Crystal record: BiInS3 (Pnma)

The starting structure is a calculated one from the Alexandria database (agm002182343).

Method
Structure relaxed by HSE06 in our DFT code. Relaxed separately: r2SCAN (our DFT code) and r2SCAN+SOC (our DFT code).

Computing times, on virtual CPUs of a shared AMD EPYC server
Method | k-points | One run
HSE06 (our DFT code) | 2×5×2 | 85 s on 2 CPUs
r2SCAN (our DFT code) | 2×5×2 | 56 s on 1 CPU
r2SCAN+SOC (our DFT code) | 2×5×2 | 37 s on 4 CPUs
HISS (our DFT code) | 2×4×2 | 2.1 min on 2 CPUs
G0W0@r2SCAN (VASP) | 2×5×2 | not given
One run is the wall time to compute the 20-atom cell from scratch, at fixed geometry with those k-points, plus any analysis of its bands, orbitals and charges, which differs between methods. Semilocal runs correct the energies, forces and stresses of HISS (our DFT code) for a coarse k-mesh, and a single run's time leaves them out.

The formation energy's elemental references include the S8 molecule.

Structure
The crystal is orthorhombic (Pnma). Its primitive cell in extended XYZ format, in Å:
20
Lattice="9.4358 0 0 0 3.925 0 0 0 13.3217" pbc="T T T"
S 6.247 0.981 6.373
S 3.189 2.944 6.949
S 7.907 2.944 13.034
S 1.529 0.981 0.288
S 7.611 0.981 2.709
S 1.825 2.944 10.613
S 6.543 2.944 9.37
S 2.893 0.981 3.952
S 9.421 0.981 8.182
S 0.015 2.944 5.139
S 4.733 2.944 1.522
S 4.703 0.981 11.8
In 6.142 0.981 0.585
In 3.294 2.944 12.737
In 8.012 2.944 7.246
In 1.424 0.981 6.076
Bi 4.928 0.981 8.63
Bi 4.508 2.944 4.692
Bi 9.225 2.944 1.969
Bi 0.21 0.981 11.352

In has 6 S at 2.55 to 2.78 Å; Bi has 6 S at 2.61 to 3.18 Å.

Properties
Method | Band gap (eV) | Formation energy (eV/atom) | Volume per atom (Å³) | Harmonic-mean electron mass (m_e)
HSE06 | 2.36 | −0.525 | 24.67 | n/a
r2SCAN | 1.83 | −0.625 | 24.53 | 0.409
r2SCAN+SOC | 1.52 | −0.565 | 24.74 | 0.566

In HSE06 the gap is indirect.

Stability
At 0 K, PBEsol in our DFT code finds no imaginary vibration at the zone centre.